Relaxed structures: BaSrTiHfO6

Biaxial strain was applied to BaSrTiHfO6 in the (110) plane. Positive strain is tensile. Indices refer to the conventional cell of the ordered crystal (I-4). On the cubic axes of the simpler crystal in which Ba and Sr aren't told apart, (110) is of the type {100}. The atoms and the rest of the lattice relaxed, so that the only stress is the imposed one.

BaSrTiHfO6 (I-4), -2% biaxial strain in the (110) plane, relaxed in PBEsol (VASP):
{"group": "C2", "cell": {"a": 7.873, "b": 7.91, "c": 5.657, "beta": 134.02}, "sites": [["Ba", "2b", 0, 0.7496, 0.5], ["Hf", "2a", 0, 0.0007, 0], ["O", "2a", 0, 0.2565, 0], ["O", "2a", 0, 0.743, 0], ["O", "4c", 0.2211, 0.4929, 0.9559], ["O", "4c", 0.2342, 0.0057, 0.5098], ["Sr", "2b", 0, 0.2522, 0.5], ["Ti", "2a", 0, 0.5008, 0]]}

BaSrTiHfO6 (I-4), -1% biaxial strain in the (110) plane, relaxed in PBEsol (VASP):
{"group": "C2", "cell": {"a": 7.953, "b": 7.99, "c": 5.668, "beta": 134.52}, "sites": [["Ba", "2b", 0, 0.7498, 0.5], ["Hf", "2a", 0, 0.0004, 0], ["O", "2a", 0, 0.2562, 0], ["O", "2a", 0, 0.7435, 0], ["O", "4c", 0.2222, 0.4935, 0.9573], ["O", "4c", 0.2348, 0.0057, 0.511], ["Sr", "2b", 0, 0.2512, 0.5], ["Ti", "2a", 0, 0.5005, 0]]}

BaSrTiHfO6 (I-4), +1% biaxial strain in the (110) plane, relaxed in PBEsol (VASP):
{"group": "C2", "cell": {"a": 7.986, "b": 8.152, "c": 5.69, "beta": 134.52}, "sites": [["Ba", "2b", 0, 0.2499, 0.5], ["Hf", "2a", 0, 0.9992, 0], ["O", "2a", 0, 0.256, 0], ["O", "2a", 0, 0.745, 0], ["O", "4c", 0.2214, 0.5067, 0.9562], ["O", "4c", 0.2344, 0.9945, 0.5114], ["Sr", "2b", 0, 0.7484, 0.5], ["Ti", "2a", 0, 0.499, 0]]}

BaSrTiHfO6 (I-4), +2% biaxial strain in the (110) plane, relaxed in PBEsol (VASP):
{"group": "C2", "cell": {"a": 7.937, "b": 8.232, "c": 5.698, "beta": 134.03}, "sites": [["Ba", "2b", 0, 0.2486, 0.5], ["Hf", "2a", 0, 0.9966, 0], ["O", "2a", 0, 0.2574, 0], ["O", "2a", 0, 0.7474, 0], ["O", "4c", 0.2202, 0.5093, 0.9548], ["O", "4c", 0.2343, 0.9957, 0.5105], ["Sr", "2b", 0, 0.7444, 0.5], ["Ti", "2a", 0, 0.4956, 0]]}

BaSrTiHfO6 (I-4), +2% biaxial strain in the (110) plane, other dimensions held, relaxed in PBEsol (VASP):
{"group": "C2", "cell": {"a": 8.034, "b": 8.232, "c": 5.738, "beta": 134.43}, "sites": [["Ba", "2b", 0, 0.2514, 0.5], ["Hf", "2a", 0, 0.0025, 0], ["O", "2a", 0, 0.2532, 0], ["O", "2a", 0, 0.7429, 0], ["O", "4c", 0.228, 0.503, 0.4891], ["O", "4c", 0.239, 0.9929, 0.9645], ["Sr", "2b", 0, 0.7549, 0.5], ["Ti", "2a", 0, 0.5033, 0]]}
